Relaxed structures: Hf2Ti3VN6

A uniaxial stress strained Hf2Ti3VN6 along [001]. Positive strain is tensile. Indices refer to the conventional cell of the ordered crystal (Cm). The atoms and the rest of the lattice relaxed, so that the only stress is the imposed one.

Hf2Ti3VN6 (Cm), +0.5% uniaxial strain along [001], relaxed in PBEsol:
{"group": "Cm", "cell": {"a": 13.292, "b": 3.042, "c": 6.107, "beta": 103.45}, "sites": [["Hf", "2a", 0.0042, 0, 0.9989], ["Hf", "2a", 0.3288, 0, 0.1718], ["N", "2a", 0.0023, 0.5, 0.2581], ["N", "2a", 0.1668, 0, 0.0825], ["N", "2a", 0.1669, 0, 0.5815], ["N", "2a", 0.331, 0.5, 0.9089], ["N", "2a", 0.3335, 0.5, 0.4275], ["N", "2a", 0.4994, 0, 0.7393], ["Ti", "2a", 0.0086, 0, 0.5028], ["Ti", "2a", 0.1672, 0.5, 0.8152], ["Ti", "2a", 0.326, 0, 0.6586], ["V", "2a", 0.1651, 0.5, 0.355]]}

Hf2Ti3VN6 (Cm), +1% uniaxial strain along [001], relaxed in PBEsol:
{"group": "Cm", "cell": {"a": 13.284, "b": 3.037, "c": 6.138, "beta": 103.53}, "sites": [["Hf", "2a", 0.1712, 0.5, 0.828], ["Hf", "2a", 0.4958, 0.5, 0.0011], ["N", "2a", 0.0006, 0.5, 0.2606], ["N", "2a", 0.1665, 0, 0.5726], ["N", "2a", 0.1691, 0, 0.0911], ["N", "2a", 0.3331, 0.5, 0.4185], ["N", "2a", 0.3332, 0.5, 0.9179], ["N", "2a", 0.4976, 0, 0.7418], ["Ti", "2a", 0.1738, 0.5, 0.3417], ["Ti", "2a", 0.3327, 0, 0.1852], ["Ti", "2a", 0.4916, 0.5, 0.4973], ["V", "2a", 0.3348, 0, 0.6441]]}

Hf2Ti3VN6 (Cm), +1.5% uniaxial strain along [001], relaxed in PBEsol:
{"group": "Cm", "cell": {"a": 13.276, "b": 3.033, "c": 6.168, "beta": 103.6}, "sites": [["Hf", "2a", 0.0041, 0, 0.9989], ["Hf", "2a", 0.3289, 0, 0.1721], ["N", "2a", 0.0025, 0.5, 0.2582], ["N", "2a", 0.1668, 0, 0.0817], ["N", "2a", 0.1669, 0, 0.5815], ["N", "2a", 0.3309, 0.5, 0.9089], ["N", "2a", 0.3334, 0.5, 0.4273], ["N", "2a", 0.4994, 0, 0.7395], ["Ti", "2a", 0.0081, 0, 0.5027], ["Ti", "2a", 0.1673, 0.5, 0.8144], ["Ti", "2a", 0.3265, 0, 0.658], ["V", "2a", 0.1652, 0.5, 0.3569]]}

Hf2Ti3VN6 (Cm), +1.5% uniaxial strain along [001], other dimensions held, relaxed in PBEsol:
{"group": "Cm", "cell": {"a": 13.31, "b": 3.047, "c": 6.168, "beta": 103.57}, "sites": [["Hf", "2a", 0.0042, 0, 0.9989], ["Hf", "2a", 0.3287, 0, 0.1721], ["N", "2a", 0.0025, 0.5, 0.2579], ["N", "2a", 0.1668, 0, 0.0817], ["N", "2a", 0.1669, 0, 0.5815], ["N", "2a", 0.3309, 0.5, 0.9092], ["N", "2a", 0.3333, 0.5, 0.427], ["N", "2a", 0.4996, 0, 0.7398], ["Ti", "2a", 0.0084, 0, 0.5027], ["Ti", "2a", 0.1673, 0.5, 0.8141], ["Ti", "2a", 0.3263, 0, 0.6579], ["V", "2a", 0.1651, 0.5, 0.3573]]}
